Relaxed structures: CoNi3SiGe3

In CoNi3SiGe3, every Ni atom was replaced by Pd or Pt. Each began in the structure of CoNi3SiGe3, and the atoms and the lattice relaxed within its symmetry.

CoPt3SiGe3 (Pm), held on the lattice of CoNi3SiGe3, relaxed in PBEsol (VASP):
{"group": "Pm", "cell": {"a": 5.308, "b": 3.304, "c": 5.779, "beta": 90.11}, "sites": [["Co", "1a", 0.5061, 0, 0.3078], ["Ge", "1a", 0.181, 0, 0.5674], ["Ge", "1a", 0.6634, 0, 0.94], ["Ge", "1b", 0.8004, 0.5, 0.404], ["Pt", "1a", 0.0243, 0, 0.1836], ["Pt", "1b", 0.4893, 0.5, 0.6862], ["Pt", "1b", 0.996, 0.5, 0.814], ["Si", "1b", 0.3396, 0.5, 0.097]]}
